Triclinic Ge5SeS5 from first principles

Ge5SeS5 was modelled from Ge5Se6 (C2/m) by replacing 83.3% of the Se by S in an ordered pattern.

PBEsol: plane-wave DFT (GPAW), gave the structure
HSE06: hybrid DFT (VASP), at the PBEsol geometry
PET-OMat-S: machine-learned potential, relaxed for itself

Computing times, on virtual CPUs of a shared Intel Xeon server
Method | k-points | One run
PBEsol (GPAW) | 6×6×5 | 4.8 min on 2 CPUs
r2SCAN (VASP) | 6×6×5 | not given
HSE06 (VASP) | 6×6×6 | not given
PET-OMat-S | n/a | under 1 s on 1 CPU
One run is the wall time to compute the 11-atom cell from scratch, at fixed geometry with those k-points, plus any analysis of its bands, orbitals and charges, which differs between methods. HSE06 (VASP) takes its exact exchange from every second k-point along each axis.

The formation energy's elemental references include the S8 molecule. HSE06 tends to make a metal's bands too wide and its moments too large, so a GGA is often nearer to measurement. The density of states is a broadened average over interpolated bands, and can be 20% or more from the value at the Fermi level itself.

Property | Method and value
Formation energy (eV/atom) | PBEsol gives −0.285, PET-OMat-S gives −0.200
Volume per atom (Å³) | PBEsol gives 19.57, PET-OMat-S gives 21.29
Bulk modulus (GPa) | PET-OMat-S gives 31
Density of states within 0.4 eV of E_F (states/eV per atom) | PBEsol gives 0.35, HSE06 gives 0.28

It has no band gap in PBEsol, and the states at the Fermi level are mainly S p and Ge s. It has none in HSE06 either.

At 0 K, PET-OMat-S finds no imaginary vibration at the zone centre. Its PBEsol energy of mixing from Ge5Se6 and Ge5S6 in the C2/m structure is +3 meV/atom.

The crystal is triclinic (P1). Its primitive cell in extended XYZ format, in Å:
11
Lattice="3.2219 -5.555 -0.0026 3.1789 5.5302 -0.0374 -2.1209 -0.011 6.0805" pbc="T T T"
Ge 4.253 0 6.025
Ge 1.122 -1.927 6.032
Ge 3.177 1.855 -0.016
Ge 2.155 -3.813 3.062
Ge 2.074 3.731 3.035
S -0.073 -0.023 4.528
S 4.338 -0.034 1.5
S 1.025 1.891 1.434
S 3.257 -1.938 4.558
S 3.247 1.857 4.534
Se 1.105 -1.813 1.55